Relaxed structures: Li2MnFeO4

A uniaxial stress strained Li2MnFeO4 along [010]. Positive strain is tensile. Indices refer to the conventional cell of the ordered crystal (P2). The atoms and the rest of the lattice relaxed, so that the only stress is the imposed one.

Li2MnFeO4 (P2), -0.75% uniaxial strain along [010], spin-polarized, relaxed in PBEsol (VASP) (doubtful):
{"group": "P2", "cell": {"a": 2.863, "b": 5.858, "c": 4.119, "beta": 90.45}, "sites": [["Fe", "1a", 0, 0.8528, 0], ["Li", "1a", 0, 0.3796, 0], ["Li", "1d", 0.5, 0.6074, 0.5], ["Mn", "1d", 0.5, 0.1416, 0.5], ["O", "1b", 0, 0.3541, 0.5], ["O", "1b", 0, 0.9087, 0.5], ["O", "1c", 0.5, 0.1171, 0], ["O", "1c", 0.5, 0.6387, 0]]}

Li2MnFeO4 (P2), +0.75% uniaxial strain along [010], spin-polarized, relaxed in PBEsol (VASP) (doubtful):
{"group": "P2", "cell": {"a": 2.862, "b": 5.946, "c": 4.084, "beta": 90.47}, "sites": [["Fe", "1a", 0, 0.8528, 0], ["Li", "1a", 0, 0.3806, 0], ["Li", "1d", 0.5, 0.6032, 0.5], ["Mn", "1d", 0.5, 0.1418, 0.5], ["O", "1b", 0, 0.3524, 0.5], ["O", "1b", 0, 0.9123, 0.5], ["O", "1c", 0.5, 0.1168, 0], ["O", "1c", 0.5, 0.6402, 0]]}

Li2MnFeO4 (P2), +1.5% uniaxial strain along [010], spin-polarized, relaxed in PBEsol (VASP) (doubtful):
{"group": "P2", "cell": {"a": 2.862, "b": 5.99, "c": 4.065, "beta": 90.48}, "sites": [["Fe", "1a", 0, 0.8527, 0], ["Li", "1a", 0, 0.3811, 0], ["Li", "1d", 0.5, 0.6009, 0.5], ["Mn", "1d", 0.5, 0.1419, 0.5], ["O", "1b", 0, 0.3515, 0.5], ["O", "1b", 0, 0.9143, 0.5], ["O", "1c", 0.5, 0.1167, 0], ["O", "1c", 0.5, 0.6409, 0]]}

Li2MnFeO4 (P2), +1.5% uniaxial strain along [010], other dimensions held, spin-polarized, relaxed in PBEsol (VASP) (doubtful):
{"group": "P2", "cell": {"a": 4.983, "b": 5.99, "c": 5.02, "beta": 110.18}, "sites": [["Fe", "1a", 0, 0.1462, 0], ["Fe", "1d", 0.5, 0.1462, 0.5], ["Li", "1a", 0, 0.6198, 0], ["Li", "1b", 0, 0.3979, 0.5], ["Li", "1c", 0.5, 0.3979, 0], ["Li", "1d", 0.5, 0.6198, 0.5], ["Mn", "1b", 0, 0.8587, 0.5], ["Mn", "1c", 0.5, 0.8587, 0], ["O", "2e", 0.2499, 0.0864, 0.7499], ["O", "2e", 0.2499, 0.6488, 0.7499], ["O", "2e", 0.25, 0.3582, 0.25], ["O", "2e", 0.2501, 0.8841, 0.2499]]}
